Relaxed structures: Ba2Mn2FeCoP4

Hydrostatic pressure was applied to Ba2Mn2FeCoP4. The atoms and the lattice relaxed at each pressure.

Ba2Mn2FeCoP4 (C222), relaxed in r2SCAN+SOC:
{"group": "C222", "cell": {"a": 5.397, "b": 12.341, "c": 5.398}, "sites": [["Ba", "4k", 0.25, 0.25, 0.7493], ["Co", "2d", 0, 0, 0.5], ["Fe", "2b", 0, 0.5, 0], ["Mn", "2a", 0, 0, 0], ["Mn", "2c", 0, 0.5, 0.5], ["P", "8l", 0.2484, 0.4115, 0.2484]]}

Ba2Mn2FeCoP4 (C222), relaxed in HSE06:
{"group": "C222", "cell": {"a": 5.469, "b": 11.818, "c": 5.469}, "sites": [["Ba", "4k", 0.25, 0.25, 0.7495], ["Co", "2d", 0, 0, 0.5], ["Fe", "2b", 0, 0.5, 0], ["Mn", "2a", 0, 0, 0], ["Mn", "2c", 0, 0.5, 0.5], ["P", "8l", 0.2469, 0.4169, 0.2471]]}

Ba2Mn2FeCoP4 (C222), relaxed in HSEsol+SOC:
{"group": "C222", "cell": {"a": 5.416, "b": 11.697, "c": 5.415}, "sites": [["Ba", "4k", 0.25, 0.25, 0.7508], ["Co", "2b", 0, 0.5, 0], ["Fe", "2d", 0, 0, 0.5], ["Mn", "2a", 0, 0, 0], ["Mn", "2c", 0, 0.5, 0.5], ["P", "8l", 0.2472, 0.0843, 0.2528]]}

Ba2Mn2FeCoP4 (C222), at 3 GPa, relaxed in r2SCAN:
{"group": "C222", "cell": {"a": 5.359, "b": 12.145, "c": 5.36}, "sites": [["Ba", "4k", 0.25, 0.25, 0.7491], ["Co", "2d", 0, 0, 0.5], ["Fe", "2b", 0, 0.5, 0], ["Mn", "2a", 0, 0, 0], ["Mn", "2c", 0, 0.5, 0.5], ["P", "8l", 0.2485, 0.41, 0.2485]]}

Ba2Mn2FeCoP4 (C222), at 3 GPa, relaxed in PBEsol:
{"group": "C222", "cell": {"a": 5.331, "b": 11.859, "c": 5.332}, "sites": [["Ba", "4k", 0.25, 0.25, 0.7509], ["Co", "2b", 0, 0.5, 0], ["Fe", "2d", 0, 0, 0.5], ["Mn", "2a", 0, 0, 0], ["Mn", "2c", 0, 0.5, 0.5], ["P", "8l", 0.2486, 0.0927, 0.2515]]}

Ba2Mn2FeCoP4 (C222), at 3 GPa, relaxed in r2SCAN+SOC:
{"group": "C222", "cell": {"a": 5.36, "b": 12.139, "c": 5.361}, "sites": [["Ba", "4k", 0.25, 0.25, 0.7509], ["Co", "2b", 0, 0.5, 0], ["Fe", "2d", 0, 0, 0.5], ["Mn", "2a", 0, 0, 0], ["Mn", "2c", 0, 0.5, 0.5], ["P", "8l", 0.2485, 0.09, 0.2515]]}

Ba2Mn2FeCoP4 (C222), at 3 GPa, relaxed in HSEsol+SOC:
{"group": "C222", "cell": {"a": 5.381, "b": 11.495, "c": 5.381}, "sites": [["Ba", "4k", 0.25, 0.25, 0.7511], ["Co", "2b", 0, 0.5, 0], ["Fe", "2d", 0, 0, 0.5], ["Mn", "2a", 0, 0, 0], ["Mn", "2c", 0, 0.5, 0.5], ["P", "8l", 0.2473, 0.0862, 0.2527]]}

Ba2Mn2FeCoP4 (C222), at 6 GPa, relaxed in r2SCAN:
{"group": "C222", "cell": {"a": 5.326, "b": 11.965, "c": 5.327}, "sites": [["Ba", "4k", 0.25, 0.25, 0.751], ["Co", "2b", 0, 0.5, 0], ["Fe", "2d", 0, 0, 0.5], ["Mn", "2a", 0, 0, 0], ["Mn", "2c", 0, 0.5, 0.5], ["P", "8l", 0.2486, 0.0914, 0.2515]]}

Ba2Mn2FeCoP4 (C222), at 6 GPa, relaxed in PBEsol:
{"group": "C222", "cell": {"a": 5.302, "b": 11.673, "c": 5.302}, "sites": [["Ba", "4k", 0.25, 0.25, 0.7489], ["Co", "2d", 0, 0, 0.5], ["Fe", "2b", 0, 0.5, 0], ["Mn", "2a", 0, 0, 0], ["Mn", "2c", 0, 0.5, 0.5], ["P", "8l", 0.2487, 0.4058, 0.2485]]}

Ba2Mn2FeCoP4 (C222), at 6 GPa, relaxed in r2SCAN+SOC:
{"group": "C222", "cell": {"a": 5.327, "b": 11.958, "c": 5.328}, "sites": [["Ba", "4k", 0.25, 0.25, 0.751], ["Co", "2b", 0, 0.5, 0], ["Fe", "2d", 0, 0, 0.5], ["Mn", "2a", 0, 0, 0], ["Mn", "2c", 0, 0.5, 0.5], ["P", "8l", 0.2486, 0.0914, 0.2515]]}

Ba2Mn2FeCoP4 (C222), at 6 GPa, relaxed in HSEsol+SOC:
{"group": "C222", "cell": {"a": 5.352, "b": 11.312, "c": 5.351}, "sites": [["Ba", "4k", 0.25, 0.25, 0.7514], ["Co", "2b", 0, 0.5, 0], ["Fe", "2d", 0, 0, 0.5], ["Mn", "2a", 0, 0, 0], ["Mn", "2c", 0, 0.5, 0.5], ["P", "8l", 0.2474, 0.0879, 0.2527]]}

Ba2Mn2FeCoP4 (C222), at 9 GPa, relaxed in r2SCAN:
{"group": "C222", "cell": {"a": 5.298, "b": 11.798, "c": 5.299}, "sites": [["Ba", "4k", 0.25, 0.25, 0.7512], ["Co", "2b", 0, 0.5, 0], ["Fe", "2d", 0, 0, 0.5], ["Mn", "2a", 0, 0, 0], ["Mn", "2c", 0, 0.5, 0.5], ["P", "8l", 0.2487, 0.0926, 0.2514]]}

Ba2Mn2FeCoP4 (C222), at 9 GPa, relaxed in PBEsol:
{"group": "C222", "cell": {"a": 5.278, "b": 11.491, "c": 5.279}, "sites": [["Ba", "4k", 0.25, 0.25, 0.7513], ["Co", "2b", 0, 0.5, 0], ["Fe", "2d", 0, 0, 0.5], ["Mn", "2a", 0, 0, 0], ["Mn", "2c", 0, 0.5, 0.5], ["P", "8l", 0.2487, 0.0955, 0.2515]]}

Ba2Mn2FeCoP4 (C222), at 9 GPa, relaxed in r2SCAN+SOC:
{"group": "C222", "cell": {"a": 5.299, "b": 11.792, "c": 5.3}, "sites": [["Ba", "4k", 0.25, 0.25, 0.7512], ["Co", "2b", 0, 0.5, 0], ["Fe", "2d", 0, 0, 0.5], ["Mn", "2a", 0, 0, 0], ["Mn", "2c", 0, 0.5, 0.5], ["P", "8l", 0.2487, 0.0926, 0.2515]]}

Ba2Mn2FeCoP4 (C222), at 9 GPa, relaxed in HSE06:
{"group": "C222", "cell": {"a": 5.368, "b": 11.245, "c": 5.367}, "sites": [["Ba", "4k", 0.25, 0.25, 0.7515], ["Co", "2b", 0, 0.5, 0], ["Fe", "2d", 0, 0, 0.5], ["Mn", "2a", 0, 0, 0], ["Mn", "2c", 0, 0.5, 0.5], ["P", "8l", 0.2473, 0.0886, 0.2528]]}

Ba2Mn2FeCoP4 (C222), at 9 GPa, relaxed in HSEsol+SOC:
{"group": "C222", "cell": {"a": 5.329, "b": 11.132, "c": 5.329}, "sites": [["Ba", "4k", 0.25, 0.25, 0.7516], ["Co", "2b", 0, 0.5, 0], ["Fe", "2d", 0, 0, 0.5], ["Mn", "2a", 0, 0, 0], ["Mn", "2c", 0, 0.5, 0.5], ["P", "8l", 0.2474, 0.0893, 0.2527]]}
